Relaxed structures: ZnIn2SnO6

One point defect at a time was put into ZnIn2SnO6: Zn-on-In antisite (site 1 of 2); In interstitial; Sn interstitial. The perfect cell has 40 atoms. Its lattice was held, and the atoms relaxed.

ZnIn2SnO6 (R3), relaxed in r2SCAN+D3(BJ)-ATM:
{"group": "R3", "cell": {"a": 5.388, "c": 14.284}, "sites": [["In", "3a", 0, 0, 0.2751], ["In", "3a", 0, 0, 0.7785], ["O", "9b", 0.0401, 0.3534, 0.5522], ["O", "9b", 0.0453, 0.6791, 0.0542], ["Sn", "3a", 0, 0, 0.4868], ["Zn", "3a", 0, 0, 0.9982]]}

A neutral Zn-on-In antisite (site 1 of 2) in ZnIn2SnO6 (R3), 40-atom cell, spin-polarized, relaxed in r2SCAN:
{"group": "R3", "cell": {"a": 10.797, "c": 14.32}, "sites": [["In", "3a", 0, 0, 0.2741], ["In", "9b", 0.0016, 0.5007, 0.7793], ["In", "9b", 0.0026, 0.5017, 0.2755], ["O", "9b", 0.006, 0.8538, 0.8855], ["O", "9b", 0.0064, 0.151, 0.3872], ["O", "9b", 0.0066, 0.651, 0.3876], ["O", "9b", 0.0072, 0.8214, 0.2178], ["O", "9b", 0.0096, 0.3237, 0.2186], ["O", "9b", 0.0167, 0.1829, 0.7222], ["O", "9b", 0.1724, 0.4815, 0.7201], ["O", "9b", 0.1771, 0.6877, 0.218], ["Sn", "3a", 0, 0, 0.4862], ["Sn", "9b", 0.0058, 0.5031, 0.4869], ["Zn", "3a", 0, 0, 0.7804], ["Zn", "3a", 0, 0, 0.9908], ["Zn", "9b", 0.1674, 0.3369, 0.3344]]}

A neutral Zn-on-In antisite (site 1 of 2) in ZnIn2SnO6 (R3), 40-atom cell, spin-polarized, relaxed in PBEsol:
{"group": "R3", "cell": {"a": 10.808, "c": 14.3}, "sites": [["In", "3a", 0, 0, 0.2735], ["In", "9b", 0.0017, 0.5009, 0.7786], ["In", "9b", 0.0027, 0.5018, 0.2753], ["O", "9b", 0.0056, 0.8545, 0.8859], ["O", "9b", 0.0064, 0.1512, 0.3868], ["O", "9b", 0.0072, 0.6515, 0.3874], ["O", "9b", 0.0081, 0.8213, 0.2183], ["O", "9b", 0.0094, 0.3535, 0.8858], ["O", "9b", 0.0165, 0.1827, 0.722], ["O", "9b", 0.1729, 0.482, 0.72], ["O", "9b", 0.1772, 0.6887, 0.2185], ["Sn", "3a", 0, 0, 0.4865], ["Sn", "9b", 0.006, 0.5031, 0.4873], ["Zn", "3a", 0, 0, 0.7795], ["Zn", "3a", 0, 0, 0.9908], ["Zn", "9b", 0.1671, 0.337, 0.3343]]}

A neutral Zn-on-In antisite (site 1 of 2) in ZnIn2SnO6 (R3), 40-atom cell, spin-polarized, relaxed in r2SCAN+D3(BJ)-ATM:
{"group": "R3", "cell": {"a": 10.777, "c": 14.284}, "sites": [["In", "3a", 0, 0, 0.2739], ["In", "9b", 0.0016, 0.5007, 0.779], ["In", "9b", 0.0026, 0.5017, 0.2754], ["O", "9b", 0.006, 0.854, 0.8856], ["O", "9b", 0.0066, 0.1512, 0.3872], ["O", "9b", 0.0067, 0.6511, 0.3876], ["O", "9b", 0.0074, 0.8213, 0.2181], ["O", "9b", 0.0097, 0.3236, 0.2188], ["O", "9b", 0.0165, 0.1827, 0.7222], ["O", "9b", 0.1726, 0.4817, 0.7202], ["O", "9b", 0.1773, 0.688, 0.2182], ["Sn", "3a", 0, 0, 0.4863], ["Sn", "9b", 0.0058, 0.5032, 0.487], ["Zn", "3a", 0, 0, 0.7802], ["Zn", "3a", 0, 0, 0.9907], ["Zn", "9b", 0.1674, 0.3369, 0.3339]]}

A neutral In interstitial in ZnIn2SnO6 (R3), 40-atom cell, relaxed in r2SCAN:
{"group": "R3", "cell": {"a": 10.797, "c": 14.32}, "sites": [["In", "3a", 0, 0, 0.3119], ["In", "3a", 0, 0, 0.7383], ["In", "3a", 0, 0, 0.9561], ["In", "9b", 0.002, 0.4978, 0.2669], ["In", "9b", 0.1628, 0.3384, 0.1099], ["O", "9b", 0.0006, 0.3141, 0.2165], ["O", "9b", 0.0017, 0.8427, 0.2133], ["O", "9b", 0.021, 0.2027, 0.7139], ["O", "9b", 0.026, 0.1639, 0.4039], ["O", "9b", 0.026, 0.6829, 0.7154], ["O", "9b", 0.1497, 0.7014, 0.2227], ["O", "9b", 0.1545, 0.1509, 0.8644], ["O", "9b", 0.1704, 0.0156, 0.048], ["Sn", "3a", 0, 0, 0.5265], ["Sn", "9b", 0.1627, 0.8275, 0.8149], ["Zn", "3a", 0, 0, 0.1337], ["Zn", "9b", 0.0025, 0.5082, 0.9978]]}

A neutral In interstitial in ZnIn2SnO6 (R3), 40-atom cell, relaxed in PBEsol:
{"group": "R3", "cell": {"a": 10.808, "c": 14.3}, "sites": [["In", "3a", 0, 0, 0.3122], ["In", "3a", 0, 0, 0.7405], ["In", "3a", 0, 0, 0.9566], ["In", "9b", 0.0023, 0.498, 0.2664], ["In", "9b", 0.1629, 0.3383, 0.1098], ["O", "9b", 0.0014, 0.3143, 0.2169], ["O", "9b", 0.003, 0.8431, 0.2133], ["O", "9b", 0.021, 0.2014, 0.7132], ["O", "9b", 0.0256, 0.6825, 0.715], ["O", "9b", 0.0263, 0.165, 0.4035], ["O", "9b", 0.1511, 0.7023, 0.2238], ["O", "9b", 0.1543, 0.1497, 0.8638], ["O", "9b", 0.1713, 0.0158, 0.0476], ["Sn", "3a", 0, 0, 0.5262], ["Sn", "9b", 0.1627, 0.8274, 0.8151], ["Zn", "3a", 0, 0, 0.134], ["Zn", "9b", 0.0021, 0.5078, 0.9983]]}

A neutral In interstitial in ZnIn2SnO6 (R3), 40-atom cell, relaxed in r2SCAN+D3(BJ)-ATM:
{"group": "R3", "cell": {"a": 10.777, "c": 14.284}, "sites": [["In", "3a", 0, 0, 0.3121], ["In", "3a", 0, 0, 0.7367], ["In", "3a", 0, 0, 0.9556], ["In", "9b", 0.0022, 0.4975, 0.2667], ["In", "9b", 0.1625, 0.3384, 0.1095], ["O", "9b", 0.0007, 0.3132, 0.2173], ["O", "9b", 0.0022, 0.8426, 0.2138], ["O", "9b", 0.0206, 0.2036, 0.7143], ["O", "9b", 0.026, 0.6827, 0.7149], ["O", "9b", 0.0265, 0.1637, 0.405], ["O", "9b", 0.15, 0.7012, 0.2222], ["O", "9b", 0.1549, 0.1506, 0.8639], ["O", "9b", 0.17, 0.0156, 0.0479], ["Sn", "3a", 0, 0, 0.5269], ["Sn", "9b", 0.1624, 0.8272, 0.815], ["Zn", "3a", 0, 0, 0.1338], ["Zn", "9b", 0.003, 0.5085, 0.9974]]}

A neutral Sn interstitial in ZnIn2SnO6 (R3), 40-atom cell, relaxed in r2SCAN:
{"group": "R3", "cell": {"a": 10.797, "c": 14.32}, "sites": [["In", "3a", 0, 0, 0.2844], ["In", "3a", 0, 0, 0.8803], ["In", "9b", 0.0018, 0.5006, 0.2681], ["In", "9b", 0.1629, 0.8278, 0.097], ["O", "9b", 0.007, 0.3542, 0.8772], ["O", "9b", 0.0097, 0.1507, 0.3864], ["O", "9b", 0.0106, 0.8418, 0.2018], ["O", "9b", 0.0119, 0.6986, 0.7192], ["O", "9b", 0.0149, 0.2065, 0.7115], ["O", "9b", 0.0369, 0.8335, 0.908], ["O", "9b", 0.1614, 0.6905, 0.2071], ["O", "9b", 0.174, 0.486, 0.7142], ["Sn", "3a", 0, 0, 0.4954], ["Sn", "3a", 0, 0, 0.6949], ["Sn", "9b", 0.1653, 0.3375, 0.8129], ["Zn", "3a", 0, 0, 0.0893], ["Zn", "9b", 0.0074, 0.5025, 0.9846]]}

A neutral Sn interstitial in ZnIn2SnO6 (R3), 40-atom cell, relaxed in PBEsol:
{"group": "R3", "cell": {"a": 10.808, "c": 14.3}, "sites": [["In", "3a", 0, 0, 0.2817], ["In", "3a", 0, 0, 0.8775], ["In", "9b", 0.0018, 0.501, 0.2681], ["In", "9b", 0.1622, 0.8272, 0.0965], ["O", "9b", 0.0059, 0.3542, 0.8774], ["O", "9b", 0.0088, 0.1503, 0.3849], ["O", "9b", 0.0108, 0.6991, 0.7196], ["O", "9b", 0.0122, 0.8399, 0.2028], ["O", "9b", 0.0146, 0.2057, 0.7115], ["O", "9b", 0.038, 0.8352, 0.911], ["O", "9b", 0.1635, 0.6907, 0.2077], ["O", "9b", 0.1737, 0.4851, 0.7151], ["Sn", "3a", 0, 0, 0.492], ["Sn", "3a", 0, 0, 0.6922], ["Sn", "9b", 0.1649, 0.3366, 0.814], ["Zn", "3a", 0, 0, 0.0853], ["Zn", "9b", 0.0076, 0.5023, 0.9843]]}

A neutral Sn interstitial in ZnIn2SnO6 (R3), 40-atom cell, relaxed in r2SCAN+D3(BJ)-ATM:
{"group": "R3", "cell": {"a": 10.777, "c": 14.284}, "sites": [["In", "3a", 0, 0, 0.3796], ["In", "3a", 0, 0, 0.7823], ["In", "9b", 0.0021, 0.5007, 0.7654], ["In", "9b", 0.1627, 0.8277, 0.5937], ["O", "9b", 0.0071, 0.3546, 0.3748], ["O", "9b", 0.0101, 0.151, 0.8842], ["O", "9b", 0.0107, 0.8421, 0.6991], ["O", "9b", 0.0114, 0.699, 0.2169], ["O", "9b", 0.0145, 0.2064, 0.2094], ["O", "9b", 0.0375, 0.8332, 0.4063], ["O", "9b", 0.1614, 0.6908, 0.7045], ["O", "9b", 0.1744, 0.4861, 0.2113], ["Sn", "3a", 0, 0, 0.1934], ["Sn", "3a", 0, 0, 0.9934], ["Sn", "9b", 0.1652, 0.3374, 0.3105], ["Zn", "3a", 0, 0, 0.5879], ["Zn", "9b", 0.0074, 0.5025, 0.4815]]}
